Hexagonal ZnNi5 from first principles

ZnNi5 was built from MgNi5 (Cmmm) by replacing Mg by Zn, then relaxing it anew from a structure of space group P-62m.

Method
Structure relaxed by r2SCAN in our DFT code. Also run on that structure: the hybrid HSE06 (our DFT code). Relaxed separately: PBEsol (our DFT code).

Computing times, on virtual CPUs of a shared AMD EPYC server
Method | k-points | One run
r2SCAN (our DFT code) | 10×10×10 | 1.7 min on 1 CPU
r2SCAN (VASP) | 10×10×10 | not given
PBEsol (our DFT code) | 10×10×10 | 55 s on 1 CPU
MS-B86bl (VASP) | 10×10×10 | not given
r2SCAN (our DFT code, second run) | 10×10×10 | 57 s on 1 CPU
HSE06 (our DFT code) | 8×8×8 | 60 s on 8 CPUs
PBEsol+DMFT (w2dynamics) | 10×10×10 | not given
One run is the wall time to compute the 6-atom cell from scratch, at fixed geometry with those k-points, plus any analysis of its bands, orbitals and charges, which differs between methods. DMFT's k-points and times are for primitive cells, which can have fewer atoms, and one run covers its bands and all the iterations of its loop.

r2SCAN tends to overstate a metal's moments. HSE06 tends to make a metal's bands too wide and its moments too large, so a GGA is often nearer to measurement. The density of states is a broadened average over interpolated bands, and can be 20% or more from the value at the Fermi level itself. Bulk ZnNi5 (P-62m) was computed with parallel spins. At its relaxed geometry under PBEsol, the lower of two antiparallel starts ends within 15 meV per magnetic atom, so the true order is left open. That test may not hold for r2SCAN, which finds much larger moments.

Structure
The crystal is hexagonal (P-62m). Its primitive cell in extended XYZ format, in Å:
6
Lattice="4.3026 0 0 -2.1513 3.7262 0 0 0 4.0602" pbc="T T T"
Zn 0 0 0
Ni 0 2.484 0
Ni 2.151 1.242 0
Ni 1.473 0 2.03
Ni 1.415 2.451 2.03
Ni -0.736 1.275 2.03

Stability
At 0 K, the machine-learned potential PET-OMat-S finds no imaginary vibration in a supercell of 48 atoms. In r2SCAN another structure, of space group Cmmm, lies 35 meV/atom lower.

Properties
Formation energy (eV/atom): r2SCAN gives −0.031, PBEsol gives −0.061
Spin moment per atom (μB): r2SCAN gives 0.44, HSE06 gives 0.54, PBEsol gives 0.32
Volume per atom (Å³): r2SCAN gives 10.85, PBEsol gives 10.73
Density of states at E_F (states/eV per atom): r2SCAN gives 1.28, HSE06 gives 0.36, PBEsol gives 1.48

It has no band gap in r2SCAN, and the states at the Fermi level are mainly Ni d. It has none in HSE06 either. Dynamical mean-field theory (PBEsol+DMFT in w2dynamics; U = 8.5 eV and J = 0.93 eV on Ni d) describes the paramagnet at 600 K. Such results depend on U and J. The paramagnet is a Fermi liquid. It has a mass enhancement of 2.1 and no large unscreened d moment.